Magnetic moments of EuLu2ZnO5 (I4/mcm)

The starting structure is that of BaNd2ZnO5 (I4/mcm), with Ba replaced by Eu, and Nd replaced by Lu. With the Lu_3 pseudopotential, Lu's bonds to O and F come out up to about 1% shorter than in all-electron runs with the same functional, and volumes up to 4% smaller.

VASP relaxed the atoms and the lattice in PBE+U, with PBE PAW potentials (O, Zn, Eu, Lu_3), a 520 eV cutoff, Gaussian smearing of 0.05 eV, U = 6 eV on Eu f and 5×5×5 k-points along the computed cell's own vectors. The spins are collinear and spin–orbit coupling is left out, so no moment has an orbital part. An atom's moment is the part within a sphere round it, so the atoms' moments needn't add up to the cell's. In a test, a search of spin orders like the one below ended with antiparallel spins for three in four known antiferromagnets, and with parallel ones for seven in eight ferromagnets.

Computing times, on virtual CPUs of a shared Intel Xeon server
Method | k-points | Work | Runs | Total CPU time
PBE+U (VASP) | 5×5×5 | 1 cell of 18 atoms, relaxed | 3 | 3.9 h
A total includes any relaxation, mostly from another method's geometry, and further runs for band edges, spin states, other properties or references, whose cells and meshes can differ.

The PBE+U formation energy is against the pure elements, each relaxed by the same method. It includes the fitted corrections of Wang et al. (2021) that the Materials Project uses: −0.687 eV for each O. In a test on known compounds, such values lay typically 0.05 eV per atom from measured enthalpies, and over 0.18 in one case of ten. It doesn't show whether the crystal is stable against other compounds.

The crystal is tetragonal (I4/mcm). Its 18-atom cell in JSON:
{"lattice_angstrom": [[-3.1846, 3.1846, 5.6549], [3.1846, -3.1846, 5.6549], [3.1846, 3.1846, -5.6549]], "species": ["O", "O", "O", "O", "O", "O", "O", "O", "O", "O", "Zn", "Zn", "Eu", "Eu", "Lu", "Lu", "Lu", "Lu"], "fractional": [[0.7763, 0.2763, 0.7991], [0.5228, 0.0228, 0.7991], [0.2237, 0.7237, 0.2009], [0.7237, 0.5228, 0.5], [0.0228, 0.2237, 0.5], [0.2763, 0.4772, 0.5], [0.9772, 0.7763, 0.5], [0.4772, 0.9772, 0.2009], [0.5, 0.5, 0.0], [0.0, 0.0, 0.0], [0.75, 0.25, 0.5], [0.25, 0.75, 0.5], [0.25, 0.25, 0.0], [0.75, 0.75, 0.0], [0.3249, 0.1751, 0.5], [0.1751, 0.6751, 0.8501], [0.8249, 0.3249, 0.1499], [0.6751, 0.8249, 0.5]]}

Spin moments in μB, in the same order of atoms:
PBE+U: −0.01 −0.01 −0.01 −0.01 −0.01 −0.01 −0.01 −0.01 −0.01 −0.01 0.00 0.00 6.73 6.73 0.00 0.00 0.00 0.00

Net spin moment of the 18-atom cell: PBE+U gives 14.00 μB
Formation energy: PBE+U gives −3.272 eV/atom
Volume: PBE+U gives 12.74 Å³ per atom

In PBE+U the state given has parallel spins, and a gap at the computed k-points. Its spins started with sizes of 7 μB on Eu. The crystal was first relaxed from a start with parallel spins, and one other pattern of signs was then tried at that geometry. The first state is the one given. The other had antiparallel spins that cancel, and lay within 1 meV per atom of Eu of it, above or below. So small a difference leaves the true order open. The relaxation kept the symmetry of the atoms and their starting spins. Any distortions of under 0.02 Å were then averaged out.